Relaxed structures: Pt5Ge

In Pt5Ge, a fraction x of the Ge atoms was replaced by Sn. Every composition used one cell of 12 atoms with 2 of these sites, and the atoms and the lattice relaxed.

Pt5Ge (P-1), relaxed in r2SCAN (our DFT code):
{"group": "P-1", "cell": {"a": 4.093, "b": 4.885, "c": 5.584, "alpha": 112.29, "beta": 90.01, "gamma": 114.72}, "sites": [["Ge", "1b", 0, 0, 0.5], ["Pt", "1a", 0, 0, 0], ["Pt", "2i", 0.3049, 0.61, 0.6798], ["Pt", "2i", 0.363, 0.7258, 0.2005]]}

Pt5Ge (P-1), relaxed in PBEsol (our DFT code):
{"group": "P-1", "cell": {"a": 4.097, "b": 4.832, "c": 5.512, "alpha": 68.52, "beta": 90.0, "gamma": 64.94}, "sites": [["Ge", "1b", 0, 0, 0.5], ["Pt", "1a", 0, 0, 0], ["Pt", "2i", 0.3091, 0.3815, 0.6786], ["Pt", "2i", 0.3569, 0.2863, 0.1965]]}

Pt5Ge (P-1), relaxed in vdW-DF3-opt2 (Quantum ESPRESSO):
{"group": "P-1", "cell": {"a": 4.139, "b": 4.891, "c": 5.544, "alpha": 112.52, "beta": 90.01, "gamma": 114.98}, "sites": [["Ge", "1b", 0, 0, 0.5], ["Pt", "1a", 0, 0, 0], ["Pt", "2i", 0.307, 0.6141, 0.6795], ["Pt", "2i", 0.3601, 0.7203, 0.2007]]}

Pt5Ge (P-1), relaxed in r2SCAN+SOC (our DFT code):
{"group": "P-1", "cell": {"a": 4.098, "b": 4.882, "c": 5.569, "alpha": 67.84, "beta": 89.99, "gamma": 65.19}, "sites": [["Ge", "1b", 0, 0, 0.5], ["Pt", "1a", 0, 0, 0], ["Pt", "2i", 0.3066, 0.3867, 0.6802], ["Pt", "2i", 0.3611, 0.2779, 0.1999]]}

Pt5Ge (P-1), relaxed in HSE06 (our DFT code):
{"group": "P-1", "cell": {"a": 4.067, "b": 4.84, "c": 5.592, "alpha": 111.71, "beta": 90.02, "gamma": 114.75}, "sites": [["Ge", "1b", 0, 0, 0.5], ["Pt", "1a", 0, 0, 0], ["Pt", "2i", 0.3045, 0.6093, 0.6773], ["Pt", "2i", 0.3622, 0.7242, 0.1971]]}

Pt5Ge (P-1), relaxed in optB88-vdW (CP2K):
{"group": "P-1", "cell": {"a": 4.172, "b": 4.918, "c": 5.642, "alpha": 112.05, "beta": 90.01, "gamma": 115.07}, "sites": [["Ge", "1b", 0, 0, 0.5], ["Pt", "1a", 0, 0, 0], ["Pt", "2i", 0.3083, 0.6168, 0.6785], ["Pt", "2i", 0.3564, 0.7129, 0.1934]]}

Pt10SnGe (P-1), relaxed in PBEsol (our DFT code):
{"group": "P-1", "cell": {"a": 4.763, "b": 6.223, "c": 6.881, "alpha": 69.03, "beta": 88.11, "gamma": 76.27}, "sites": [["Ge", "1g", 0, 0.5, 0.5], ["Pt", "2i", 0.0857, 0.7481, 0.0781], ["Pt", "2i", 0.1803, 0.006, 0.6663], ["Pt", "2i", 0.2427, 0.2541, 0.2576], ["Pt", "2i", 0.3342, 0.4968, 0.834], ["Pt", "2i", 0.3883, 0.7447, 0.4226], ["Sn", "1d", 0.5, 0, 0]]}

Pt10SnGe (P-1), relaxed in vdW-DF3-opt2 (Quantum ESPRESSO):
{"group": "P-1", "cell": {"a": 4.799, "b": 6.203, "c": 6.941, "alpha": 69.71, "beta": 88.54, "gamma": 76.89}, "sites": [["Ge", "1g", 0, 0.5, 0.5], ["Pt", "2i", 0.0878, 0.7493, 0.0729], ["Pt", "2i", 0.1849, 0.0094, 0.666], ["Pt", "2i", 0.2417, 0.2549, 0.2592], ["Pt", "2i", 0.3339, 0.4948, 0.8328], ["Pt", "2i", 0.3791, 0.7438, 0.4229], ["Sn", "1d", 0.5, 0, 0]]}

Pt10SnGe (P-1), relaxed in r2SCAN+SOC (our DFT code):
{"group": "P-1", "cell": {"a": 4.79, "b": 6.222, "c": 6.928, "alpha": 69.34, "beta": 88.36, "gamma": 76.62}, "sites": [["Ge", "1g", 0, 0.5, 0.5], ["Pt", "2i", 0.0859, 0.7491, 0.0753], ["Pt", "2i", 0.1833, 0.0078, 0.6662], ["Pt", "2i", 0.2418, 0.2547, 0.2586], ["Pt", "2i", 0.3345, 0.496, 0.8335], ["Pt", "2i", 0.3821, 0.7442, 0.4227], ["Sn", "1d", 0.5, 0, 0]]}

Pt10SnGe (P-1), relaxed in HSE06 (our DFT code):
{"group": "P-1", "cell": {"a": 4.661, "b": 6.487, "c": 6.911, "alpha": 67.64, "beta": 82.91, "gamma": 74.6}, "sites": [["Ge", "1g", 0, 0.5, 0.5], ["Pt", "2i", 0.0777, 0.7479, 0.092], ["Pt", "2i", 0.1838, 0.9922, 0.667], ["Pt", "2i", 0.2371, 0.2565, 0.2598], ["Pt", "2i", 0.3349, 0.4995, 0.842], ["Pt", "2i", 0.3973, 0.7409, 0.4209], ["Sn", "1d", 0.5, 0, 0]]}

Pt10SnGe (P-1), relaxed in optB88-vdW (CP2K):
{"group": "P-1", "cell": {"a": 4.814, "b": 6.419, "c": 7.014, "alpha": 68.51, "beta": 86.74, "gamma": 75.85}, "sites": [["Ge", "1g", 0, 0.5, 0.5], ["Pt", "2i", 0.0823, 0.7471, 0.0829], ["Pt", "2i", 0.1798, 0.9983, 0.666], ["Pt", "2i", 0.2405, 0.2549, 0.2583], ["Pt", "2i", 0.3363, 0.4996, 0.8371], ["Pt", "2i", 0.3924, 0.744, 0.4226], ["Sn", "1d", 0.5, 0, 0]]}

Pt5Sn (P-1), relaxed in r2SCAN (our DFT code):
{"group": "P-1", "cell": {"a": 4.049, "b": 4.821, "c": 5.645, "alpha": 74.89, "beta": 89.98, "gamma": 65.21}, "sites": [["Pt", "1a", 0, 0, 0], ["Pt", "2i", 0.3329, 0.3346, 0.6706], ["Pt", "2i", 0.334, 0.3316, 0.166], ["Sn", "1b", 0, 0, 0.5]]}

Pt5Sn (P-1), relaxed in PBEsol (our DFT code):
{"group": "P-1", "cell": {"a": 4.023, "b": 4.802, "c": 5.617, "alpha": 74.75, "beta": 89.98, "gamma": 65.25}, "sites": [["Pt", "1a", 0, 0, 0], ["Pt", "2i", 0.333, 0.3335, 0.1654], ["Pt", "2i", 0.3334, 0.3335, 0.671], ["Sn", "1b", 0, 0, 0.5]]}

Pt5Sn (P-1), relaxed in vdW-DF3-opt2 (Quantum ESPRESSO):
{"group": "P-1", "cell": {"a": 4.057, "b": 4.821, "c": 5.652, "alpha": 75.06, "beta": 89.99, "gamma": 65.14}, "sites": [["Pt", "1a", 0, 0, 0], ["Pt", "2i", 0.3332, 0.3333, 0.165], ["Pt", "2i", 0.3333, 0.3337, 0.6704], ["Sn", "1b", 0, 0, 0.5]]}

Pt5Sn (P-1), relaxed in HSE06 (our DFT code):
{"group": "P-1", "cell": {"a": 4.103, "b": 4.742, "c": 5.594, "alpha": 77.17, "beta": 89.98, "gamma": 64.42}, "sites": [["Pt", "1a", 0, 0, 0], ["Pt", "2i", 0.3325, 0.3356, 0.668], ["Pt", "2i", 0.334, 0.3317, 0.1627], ["Sn", "1b", 0, 0, 0.5]]}

Pt5Sn (P-1), relaxed in optB88-vdW (CP2K):
{"group": "P-1", "cell": {"a": 4.115, "b": 4.87, "c": 5.73, "alpha": 75.32, "beta": 90.0, "gamma": 65.01}, "sites": [["Pt", "1a", 0, 0, 0], ["Pt", "2i", 0.3321, 0.3361, 0.1619], ["Pt", "2i", 0.3334, 0.3332, 0.6719], ["Sn", "1b", 0, 0, 0.5]]}
